Relaxed structures: CuGaTe2

In CuGaTe2, one Cu atom in 7 was replaced by Co, Ag or Pb. All runs used one cell of 28 atoms, in which the atoms and the lattice relaxed.

CuGaTe2 (R-3m), relaxed in PBE (VASP):
{"group": "R-3m", "cell": {"a": 4.036, "c": 19.688}, "sites": [["Cu", "3a", 0, 0, 0], ["Ga", "3b", 0, 0, 0.5], ["Te", "6c", 0, 0, 0.2565]]}

Co substituting for Cu in CuGaTe2 (R-3m), 1 in 7, relaxed in PBE (VASP):
{"group": "R-3", "cell": {"a": 10.646, "c": 19.788}, "sites": [["Co", "3b", 0, 0, 0.5], ["Cu", "18f", 0.0461, 0.8091, 0.166], ["Ga", "3a", 0, 0, 0], ["Ga", "18f", 0.0543, 0.8178, 0.6642], ["Te", "6c", 0, 0, 0.2418], ["Te", "18f", 0.0455, 0.8194, 0.4285], ["Te", "18f", 0.0531, 0.8122, 0.9116]]}

Ag substituting for Cu in CuGaTe2 (R-3m), 1 in 7, relaxed in PBE (VASP):
{"group": "R-3", "cell": {"a": 10.735, "c": 19.743}, "sites": [["Ag", "3a", 0, 0, 0], ["Cu", "18f", 0.0452, 0.236, 0.667], ["Ga", "3b", 0, 0, 0.5], ["Ga", "18f", 0.052, 0.2379, 0.1651], ["Te", "6c", 0, 0, 0.2546], ["Te", "18f", 0.0454, 0.2364, 0.4099], ["Te", "18f", 0.0513, 0.2493, 0.9211]]}

Pb substituting for Cu in CuGaTe2 (R-3m), 1 in 7, relaxed in PBE (VASP):
{"group": "R-3", "cell": {"a": 10.854, "c": 19.883}, "sites": [["Cu", "18f", 0.0418, 0.8066, 0.1664], ["Ga", "3a", 0, 0, 0], ["Ga", "18f", 0.0637, 0.8239, 0.6636], ["Pb", "3b", 0, 0, 0.5], ["Te", "6c", 0, 0, 0.2465], ["Te", "18f", 0.0437, 0.8096, 0.9098], ["Te", "18f", 0.0585, 0.7937, 0.4188]]}
